Relaxed structures: Y8Ge3PS4

One point defect at a time was put into Y8Ge3PS4: S vacancy (site 1 of 2); Ge interstitial; Y interstitial. The perfect cell has 32 atoms. Its lattice was held, and the atoms relaxed.

Y8Ge3PS4 (R-3m), relaxed in r2SCAN+SOC:
{"group": "R-3m", "cell": {"a": 8.081, "c": 19.738}, "sites": [["Ge", "9d", 0, 0.5, 0.5], ["P", "3b", 0, 0, 0.5], ["S", "3a", 0, 0, 0], ["S", "9e", 0, 0.5, 0], ["Y", "6c", 0, 0, 0.2489], ["Y", "18h", 0.0007, 0.5003, 0.2477]]}

A neutral S vacancy (site 1 of 2) in Y8Ge3PS4 (R-3m), 32-atom cell, relaxed in r2SCAN:
{"group": "R-3m", "cell": {"a": 8.08, "c": 39.49}, "sites": [["Ge", "18h", 0.0009, 0.5005, 0.7496], ["P", "6c", 0, 0, 0.2503], ["S", "3b", 0, 0, 0.5], ["S", "9d", 0, 0.5, 0.5], ["S", "9e", 0, 0.5, 0], ["Y", "6c", 0, 0, 0.1243], ["Y", "6c", 0, 0, 0.3754], ["Y", "18h", 0.0002, 0.5001, 0.1241], ["Y", "18h", 0.005, 0.5025, 0.3762]]}

A neutral S vacancy (site 1 of 2) in Y8Ge3PS4 (R-3m), 32-atom cell, relaxed in PBEsol:
{"group": "R-3m", "cell": {"a": 7.962, "c": 38.898}, "sites": [["Ge", "18h", 0.0009, 0.5005, 0.7496], ["P", "6c", 0, 0, 0.2503], ["S", "3b", 0, 0, 0.5], ["S", "9d", 0, 0.5, 0.5], ["S", "9e", 0, 0.5, 0], ["Y", "6c", 0, 0, 0.1252], ["Y", "6c", 0, 0, 0.3744], ["Y", "18h", 0.0013, 0.5006, 0.8751], ["Y", "18h", 0.0069, 0.5035, 0.3756]]}

A neutral S vacancy (site 1 of 2) in Y8Ge3PS4 (R-3m), 32-atom cell, relaxed in r2SCAN+SOC:
{"group": "R-3m", "cell": {"a": 8.081, "c": 39.476}, "sites": [["Ge", "18h", 0.0009, 0.5005, 0.7496], ["P", "6c", 0, 0, 0.2503], ["S", "3b", 0, 0, 0.5], ["S", "9d", 0, 0.5, 0.5], ["S", "9e", 0, 0.5, 0], ["Y", "6c", 0, 0, 0.1243], ["Y", "6c", 0, 0, 0.3754], ["Y", "18h", 0.0002, 0.5001, 0.1241], ["Y", "18h", 0.005, 0.5025, 0.3762]]}

A neutral Ge interstitial in Y8Ge3PS4 (R-3m), 32-atom cell, relaxed in r2SCAN:
{"group": "R3m", "cell": {"a": 8.08, "c": 39.49}, "sites": [["Ge", "3a", 0, 0, 0.5714], ["Ge", "9b", 0.0012, 0.5006, 0.7495], ["Ge", "9b", 0.1701, 0.3403, 0.5839], ["P", "3a", 0, 0, 0.2494], ["P", "3a", 0, 0, 0.7493], ["S", "3a", 0, 0, 0.4939], ["S", "3a", 0, 0, 0.9998], ["S", "9b", 0.0023, 0.5012, 0.4984], ["S", "9b", 0.0092, 0.5046, 0.0017], ["Y", "3a", 0, 0, 0.123], ["Y", "3a", 0, 0, 0.3759], ["Y", "3a", 0, 0, 0.6375], ["Y", "3a", 0, 0, 0.8732], ["Y", "9b", 0.0001, 0.5001, 0.1225], ["Y", "9b", 0.0166, 0.5083, 0.8724], ["Y", "9b", 0.1678, 0.3355, 0.7098], ["Y", "9b", 0.1707, 0.3415, 0.9582]]}

A neutral Ge interstitial in Y8Ge3PS4 (R-3m), 32-atom cell, relaxed in PBEsol:
{"group": "R3m", "cell": {"a": 7.962, "c": 38.898}, "sites": [["Ge", "3a", 0, 0, 0.5702], ["Ge", "9b", 0.0009, 0.5005, 0.7496], ["Ge", "9b", 0.171, 0.342, 0.5839], ["P", "3a", 0, 0, 0.2496], ["P", "3a", 0, 0, 0.7494], ["S", "3a", 0, 0, 0.4945], ["S", "3a", 0, 0, 0.9998], ["S", "9b", 0.003, 0.5015, 0.498], ["S", "9b", 0.0084, 0.5042, 0.002], ["Y", "3a", 0, 0, 0.1238], ["Y", "3a", 0, 0, 0.3753], ["Y", "3a", 0, 0, 0.6373], ["Y", "3a", 0, 0, 0.8723], ["Y", "9b", 0.0201, 0.5101, 0.8717], ["Y", "9b", 0.1668, 0.3336, 0.7092], ["Y", "9b", 0.1676, 0.3352, 0.4566], ["Y", "9b", 0.1718, 0.3436, 0.9591]]}

A neutral Ge interstitial in Y8Ge3PS4 (R-3m), 32-atom cell, relaxed in r2SCAN+SOC:
{"group": "R3m", "cell": {"a": 8.081, "c": 39.476}, "sites": [["Ge", "3a", 0, 0, 0.4286], ["Ge", "9b", 0.0068, 0.5034, 0.7494], ["Ge", "9b", 0.1673, 0.3346, 0.5839], ["P", "3a", 0, 0, 0.2507], ["P", "3a", 0, 0, 0.7506], ["S", "3a", 0, 0, 0.0002], ["S", "3a", 0, 0, 0.5061], ["S", "9b", 0.1678, 0.3357, 0.835], ["S", "9b", 0.1713, 0.3425, 0.3316], ["Y", "3a", 0, 0, 0.1268], ["Y", "3a", 0, 0, 0.3625], ["Y", "3a", 0, 0, 0.6241], ["Y", "3a", 0, 0, 0.8769], ["Y", "9b", 0.0022, 0.5011, 0.6236], ["Y", "9b", 0.008, 0.504, 0.3751], ["Y", "9b", 0.1667, 0.3335, 0.2108], ["Y", "9b", 0.1749, 0.3499, 0.4609]]}

A neutral Y interstitial in Y8Ge3PS4 (R-3m), 32-atom cell, relaxed in r2SCAN:
{"group": "R3m", "cell": {"a": 8.08, "c": 39.49}, "sites": [["Ge", "9b", 0.0014, 0.5007, 0.7495], ["Ge", "9b", 0.1703, 0.3406, 0.5843], ["P", "3a", 0, 0, 0.2581], ["P", "3a", 0, 0, 0.7489], ["S", "3a", 0, 0, 0.0013], ["S", "3a", 0, 0, 0.4912], ["S", "9b", 0.0016, 0.5008, 0.0014], ["S", "9b", 0.0073, 0.5036, 0.4982], ["Y", "3a", 0, 0, 0.124], ["Y", "3a", 0, 0, 0.3759], ["Y", "3a", 0, 0, 0.5548], ["Y", "3a", 0, 0, 0.6317], ["Y", "3a", 0, 0, 0.8749], ["Y", "9b", 0.0028, 0.5014, 0.6266], ["Y", "9b", 0.067, 0.5335, 0.8756], ["Y", "9b", 0.1668, 0.3337, 0.7096], ["Y", "9b", 0.1688, 0.3377, 0.4555]]}

A neutral Y interstitial in Y8Ge3PS4 (R-3m), 32-atom cell, relaxed in PBEsol:
{"group": "R3m", "cell": {"a": 7.962, "c": 38.898}, "sites": [["Ge", "9b", 0.0014, 0.5007, 0.7494], ["Ge", "9b", 0.1716, 0.3432, 0.5845], ["P", "3a", 0, 0, 0.2579], ["P", "3a", 0, 0, 0.7488], ["S", "3a", 0, 0, 0.0016], ["S", "3a", 0, 0, 0.4907], ["S", "9b", 0.0023, 0.5011, 0.0015], ["S", "9b", 0.0062, 0.5031, 0.498], ["Y", "3a", 0, 0, 0.1247], ["Y", "3a", 0, 0, 0.3752], ["Y", "3a", 0, 0, 0.5546], ["Y", "3a", 0, 0, 0.632], ["Y", "3a", 0, 0, 0.8738], ["Y", "9b", 0.0016, 0.5008, 0.3756], ["Y", "9b", 0.0016, 0.5008, 0.6275], ["Y", "9b", 0.065, 0.5325, 0.8753], ["Y", "9b", 0.1699, 0.3399, 0.4559]]}

A neutral Y interstitial in Y8Ge3PS4 (R-3m), 32-atom cell, relaxed in r2SCAN+SOC:
{"group": "R3m", "cell": {"a": 8.081, "c": 39.476}, "sites": [["Ge", "9b", 0.0073, 0.5036, 0.749], ["Ge", "9b", 0.1674, 0.3349, 0.5839], ["P", "3a", 0, 0, 0.2511], ["P", "3a", 0, 0, 0.7419], ["S", "3a", 0, 0, 0.5088], ["S", "3a", 0, 0, 0.9987], ["S", "9b", 0.1675, 0.3349, 0.3319], ["S", "9b", 0.1703, 0.3406, 0.8352], ["Y", "3a", 0, 0, 0.1251], ["Y", "3a", 0, 0, 0.3682], ["Y", "3a", 0, 0, 0.4452], ["Y", "3a", 0, 0, 0.6241], ["Y", "3a", 0, 0, 0.8759], ["Y", "9b", 0.0003, 0.5002, 0.6237], ["Y", "9b", 0.0043, 0.5021, 0.8778], ["Y", "9b", 0.1681, 0.3361, 0.7068], ["Y", "9b", 0.2002, 0.4003, 0.4578]]}
